Relaxed structures: MoPd6Zn

In MoPd6Zn, a fraction x of the Pd atoms was replaced by Ni. Every composition used one cell of 16 atoms with 12 of these sites, and the atoms and the lattice relaxed.

MoPd6Zn (P4/mmm), relaxed in PBEsol (VASP):
{"group": "P4/mmm", "cell": {"a": 3.863, "c": 7.714}, "sites": [["Mo", "1a", 0, 0, 0], ["Pd", "1c", 0.5, 0.5, 0], ["Pd", "1d", 0.5, 0.5, 0.5], ["Pd", "4i", 0, 0.5, 0.2452], ["Zn", "1b", 0, 0, 0.5]]}

MoPd6Zn (P4/mmm), relaxed in BEEF-vdW (VASP):
{"group": "P4/mmm", "cell": {"a": 3.947, "c": 7.919}, "sites": [["Mo", "1a", 0, 0, 0], ["Pd", "1c", 0.5, 0.5, 0], ["Pd", "1d", 0.5, 0.5, 0.5], ["Pd", "4i", 0, 0.5, 0.2438], ["Zn", "1b", 0, 0, 0.5]]}

Mo2NiPd11Zn2 (I4/mmm), relaxed in PBEsol (VASP):
{"group": "I4/mmm", "cell": {"a": 5.425, "c": 15.384}, "sites": [["Mo", "4c", 0, 0.5, 0], ["Ni", "2a", 0, 0, 0], ["Pd", "2b", 0, 0, 0.5], ["Pd", "4e", 0, 0, 0.2509], ["Pd", "16m", 0.2473, 0.2473, 0.1208], ["Zn", "4d", 0, 0.5, 0.25]]}

Mo2NiPd11Zn2 (I4/mmm), relaxed in BEEF-vdW (VASP):
{"group": "I4/mmm", "cell": {"a": 5.543, "c": 15.779}, "sites": [["Mo", "4c", 0, 0.5, 0], ["Ni", "2a", 0, 0, 0], ["Pd", "2b", 0, 0, 0.5], ["Pd", "4e", 0, 0, 0.251], ["Pd", "16m", 0.2472, 0.2472, 0.12], ["Zn", "4d", 0, 0.5, 0.25]]}

MoNi4Pd2Zn (P-4m2), relaxed in PBEsol (VASP):
{"group": "P-4m2", "cell": {"a": 3.653, "c": 7.364}, "sites": [["Mo", "1a", 0, 0, 0], ["Ni", "1b", 0.5, 0.5, 0], ["Ni", "1c", 0.5, 0.5, 0.5], ["Ni", "2g", 0, 0.5, 0.2422], ["Pd", "2g", 0, 0.5, 0.7477], ["Zn", "1d", 0, 0, 0.5]]}

MoNi4Pd2Zn (P-4m2), relaxed in BEEF-vdW (VASP):
{"group": "P-4m2", "cell": {"a": 3.724, "c": 7.536}, "sites": [["Mo", "1a", 0, 0, 0], ["Ni", "1b", 0.5, 0.5, 0], ["Ni", "1c", 0.5, 0.5, 0.5], ["Ni", "2g", 0, 0.5, 0.24], ["Pd", "2g", 0, 0.5, 0.7479], ["Zn", "1d", 0, 0, 0.5]]}

Mo2Ni11PdZn2 (I4/mmm), relaxed in PBEsol (VASP):
{"group": "I4/mmm", "cell": {"a": 5.126, "c": 13.963}, "sites": [["Mo", "4c", 0, 0.5, 0], ["Ni", "2a", 0, 0, 0], ["Ni", "4e", 0, 0, 0.2517], ["Ni", "16m", 0.2454, 0.2454, 0.1261], ["Pd", "2b", 0, 0, 0.5], ["Zn", "4d", 0, 0.5, 0.25]]}

Mo2Ni11PdZn2 (I4/mmm), relaxed in BEEF-vdW (VASP):
{"group": "I4/mmm", "cell": {"a": 5.224, "c": 14.251}, "sites": [["Mo", "4c", 0, 0.5, 0], ["Ni", "2a", 0, 0, 0], ["Ni", "4e", 0, 0, 0.2519], ["Ni", "16m", 0.2452, 0.2452, 0.1257], ["Pd", "2b", 0, 0, 0.5], ["Zn", "4d", 0, 0.5, 0.25]]}

MoNi6Zn (P4/mmm), relaxed in PBEsol (VASP):
{"group": "P4/mmm", "cell": {"a": 3.556, "c": 7.055}, "sites": [["Mo", "1a", 0, 0, 0], ["Ni", "1c", 0.5, 0.5, 0], ["Ni", "1d", 0.5, 0.5, 0.5], ["Ni", "4i", 0, 0.5, 0.2483], ["Zn", "1b", 0, 0, 0.5]]}

MoNi6Zn (P4/mmm), relaxed in BEEF-vdW (VASP):
{"group": "P4/mmm", "cell": {"a": 3.623, "c": 7.203}, "sites": [["Mo", "1a", 0, 0, 0], ["Ni", "1c", 0.5, 0.5, 0], ["Ni", "1d", 0.5, 0.5, 0.5], ["Ni", "4i", 0, 0.5, 0.2473], ["Zn", "1b", 0, 0, 0.5]]}
